Tetragonal W6PtPd from first principles

This crystal was derived from V6PtPd (P4/mmm; itself made from Fe3Pt by substitution) by replacing V by W.

Method
VASP relaxed the cell in PBE, with PBE PAW potentials (Pd, W_sv, Pt), a 500 eV cutoff, Gaussian smearing of 0.1 eV. A copy was also relaxed with the machine-learned potential PET-OMat-S and r2SCAN (VASP).

Computing times, on virtual CPUs of a shared server
Method | k-points | One run
PBE (VASP) | 9×9×6 | 2.2 min on 2 CPUs
r2SCAN (VASP) | 9×9×6 | 3.7 min on 2 CPUs
PET-OMat-S | n/a | under 1 s on 1 CPU
One run is the wall time to compute the 8-atom cell from scratch, at fixed geometry with those k-points, plus any analysis of its bands, orbitals and charges, which differs between methods.

The cell's proportions changed by 29% as it relaxed. The density of states is a broadened average over interpolated bands, and can be 20% or more from the value at the Fermi level itself.

Properties
Property | Method and value
Formation energy (eV/atom) | PBE gives 0.097, PET-OMat-S gives 0.099, r2SCAN gives 0.140
Volume per atom (Å³) | PBE gives 15.84, PET-OMat-S gives 15.86, r2SCAN gives 15.42
Bulk modulus (GPa) | PET-OMat-S gives 256
Density of states at E_F (states/eV per atom) | PBE gives 0.81, r2SCAN gives 0.72

It has no band gap in PBE, and the states at the Fermi level are mainly W d.

Stability
At 0 K, PET-OMat-S finds no imaginary vibration in a supercell of 32 atoms. In PBE it is unstable against its elements.

Structure
{"space_group": "P4/mmm (No. 123)", "abc_angstrom": [3.99, 3.99, 7.96], "angles": [90, 90, 90], "sites": [["W", "1c", 0.5, 0.5, 0], ["W", "4i", 0, 0.5, 0.2506], ["W", "1d", 0.5, 0.5, 0.5], ["Pd", "1b", 0, 0, 0.5], ["Pt", "1a", 0, 0, 0]]}